Relaxed structures: NbWS4

Biaxial strain was applied to NbWS4 in the (0001) plane. Positive strain is tensile. The atoms and the rest of the lattice relaxed, so that the only stress is the imposed one.

NbWS4 (P-6m2), +2% biaxial strain in the (0001) plane, relaxed in PBE+D3(BJ) (GPAW):
{"group": "P-6m2", "cell": {"a": 3.288, "c": 11.936}, "sites": [["Nb", "1a", 0, 0, 0], ["S", "2g", 0, 0, 0.3721], ["S", "2h", "1/3", "2/3", 0.1314], ["W", "1d", "1/3", "2/3", 0.5]]}

NbWS4 (P-6m2), +3% biaxial strain in the (0001) plane, relaxed in PBE+D3(BJ) (GPAW):
{"group": "P-6m2", "cell": {"a": 3.321, "c": 11.908}, "sites": [["Nb", "1a", 0, 0, 0], ["S", "2g", 0, 0, 0.3726], ["S", "2h", "1/3", "2/3", 0.1308], ["W", "1d", "1/3", "2/3", 0.5]]}

NbWS4 (P-6m2), +3% biaxial strain in the (0001) plane, other dimensions held, relaxed in PBE+D3(BJ) (GPAW):
{"group": "P-6m2", "cell": {"a": 3.321, "c": 11.984}, "sites": [["Nb", "1a", 0, 0, 0], ["S", "2g", 0, 0, 0.3734], ["S", "2h", "1/3", "2/3", 0.1301], ["W", "1d", "1/3", "2/3", 0.5]]}
